Relaxed structures: NbTiO4

In NbTiO4, every Ti atom was replaced by Si, Ge or Hf. Each began in the structure of NbTiO4, and the atoms and the lattice relaxed within its symmetry.

NbHfO4 (Cmmm), unstable to distortion according to a learned potential, relaxed in PBE:
{"group": "Cmmm", "cell": {"a": 6.857, "b": 6.985, "c": 3.127}, "sites": [["Hf", "2d", 0, 0, 0.5], ["Nb", "2b", 0, 0.5, 0], ["O", "4g", 0.2015, 0, 0], ["O", "4j", 0, 0.3016, 0.5]]}

NbHfO4 (Cmmm), held on the lattice of NbTiO4, relaxed in PBE:
{"group": "Cmmm", "cell": {"a": 6.683, "b": 6.825, "c": 2.984}, "sites": [["Hf", "2d", 0, 0, 0.5], ["Nb", "2b", 0, 0.5, 0], ["O", "4g", 0.2051, 0, 0], ["O", "4j", 0, 0.2974, 0.5]]}
